Computed properties of HfSnGeSiO8 (C2)

This crystal was modelled from Sn2GeSiO8 (C2; itself made from SiO2 by substitution) by replacing 50% of the Sn by Hf in an ordered pattern.

Method
PBEsol: plane-wave DFT (VASP), gave the structure
HSE06@PBE: hybrid DFT (GPAW), at the PBEsol geometry
MACE-MPA-0: machine-learned potential, relaxed for itself

Computing times, on virtual CPUs of a shared server
Method | k-points | One run
PBEsol (VASP) | 3×3×3 | not given
r2SCAN (VASP) | 3×3×3 | not given
HSE06@PBE (GPAW) | 2×2×2 | 6.3 min on 8 CPUs
MACE-MPA-0 | n/a | under 1 s on 1 CPU
One run is the wall time to compute the 24-atom cell from scratch, at fixed geometry with those k-points, plus any analysis of its bands, orbitals and charges, which differs between methods.

Properties
Property | Method and value
Band gap (eV) | PBEsol gives 3.36, HSE06@PBE gives 5.19
Formation energy (eV/atom) | PBEsol gives −2.305, MACE-MPA-0 gives −2.416
Volume per atom (Å³) | PBEsol gives 18.98, MACE-MPA-0 gives 19.32
Bulk modulus (GPa) | MACE-MPA-0 gives 13
Harmonic-mean electron mass (m_e) | PBEsol gives 0.736

In PBEsol the gap is direct in this ordered cell; the valence edge is mainly O p.

Stability
At 0 K, MACE-MPA-0 finds no imaginary vibration at the zone centre.

Structure
Monoclinic, C2 (No. 5), with a = 17.181 Å, b = 7.707 Å, c = 7.684 Å, β = 116.5°
O 4c (0.0261, 0.925, 0.209), 4c (0.0181, 0.457, 0.698), 4c (0.2715, 0.062, 0.100), 4c (0.2179, 0.072, 0.376), 4c (0.0962, 0.681, 0.066), 4c (0.0907, 0.192, 0.549), 4c (0.1571, 0.297, 0.097), 4c (0.3253, 0.318, 0.365)
Si 4c (0.2450, 0.189, 0.235)
Ge 2b (0, 0.321, 1/2), 2a (0, 0.800, 0)
Hf 4c (0.3731, 0.499, 0.560)
Sn 4c (0.3739, 0.999, 0.070)